Monoclinic SrCaVO3 from first principles

SrCaVO3 was built from Ca2VO3 (P-3m1) by making a 1 + 1 superlattice of Ca and Sr (11-20) planes (on the ordered crystal's own axes).

Method
We optimised the atoms and lattice with plane-wave HSE06 in our DFT code, keeping the symmetry. For comparison we relaxed it with r2SCAN (our DFT code) and the machine-learned potential MACE-MPA-0.

Computing times, on virtual CPUs of a shared AMD EPYC server
Method | k-points | One run
HSE06 (our DFT code) | 10×6×4 | 91 s on 12 CPUs
r2SCAN (our DFT code) | 10×6×4 | 2.9 min on 1 CPU
r2SCAN+D3(BJ) (our DFT code) | 10×6×4 | 1.8 min on 1 CPU
mTASK (VASP) | 10×6×4 | not given
HSE12s (our DFT code) | 6×3×2 | 84 s on 2 CPUs
MACE-MPA-0 | n/a | under 1 s on 1 CPU
PBEsol+DMFT (w2dynamics) | 10×6×4 | not given
One run is the wall time to compute the 12-atom cell from scratch, at fixed geometry with those k-points, plus any analysis of its bands, orbitals and charges, which differs between methods. DMFT's k-points and times are for primitive cells, which can have fewer atoms, and one run covers its bands and all the iterations of its loop.

Bulk SrCaVO3 (1 + 1 superlattice) was computed with parallel spins. At its relaxed geometry under PBEsol, the lower of two antiparallel starts ends about 155 meV per magnetic atom lower, so the moment, gap and stability given are not the ground state's.

Structure
data_SrCaVO3
_symmetry_space_group_name_H-M 'P2/m'
_symmetry_Int_Tables_number 10
_cell_length_a 5.872
_cell_length_b 3.386
_cell_length_c 8.047
_cell_angle_alpha 90
_cell_angle_beta 90.05
_cell_angle_gamma 90
loop_
_atom_site_label
_atom_site_fract_x
_atom_site_fract_y
_atom_site_fract_z
O1 0 0 0.5
O2 0.5 0.5 0.5
O3 0.3258 0 0.1382
O4 0.8409 0.5 0.1335
Sr1 0.6679 0 0.3167
Ca1 0.1649 0.5 0.3166
V1 0 0 0
V2 0.5 0.5 0

Stability
At 0 K, MACE-MPA-0 finds no imaginary vibration in a supercell of 24 atoms.

Properties
Property | HSE06 | r2SCAN | MACE-MPA-0
Band gap (eV) | 1.79 | 0.47 | n/a
Formation energy (eV/atom) | −2.656 | −2.708 | n/a
Spin moment per atom (μB) | 0.50 | 0.50 | n/a
Volume per atom (Å³) | 13.33 | 13.32 | 13.80
Bulk modulus (GPa) | n/a | n/a | 119

PBEsol in our DFT code disagrees on the band gap, giving 0.00 eV. The hybrid HSE12s in our DFT code disagrees on the band gap, giving 2.26 eV. Dynamical mean-field theory (PBEsol+DMFT in w2dynamics; U = 5.8 eV and J = 0.64 eV on V d; a static U of 8 eV on O p) describes the paramagnet at 600 K. Such results depend on U and J, and a gap is typically 0.6 eV off. The paramagnet is an insulator, whose states are 89% V d just below the gap and 57% just above. It has a gap of about 3.3 eV and unscreened d moments of up to 2.9 μB.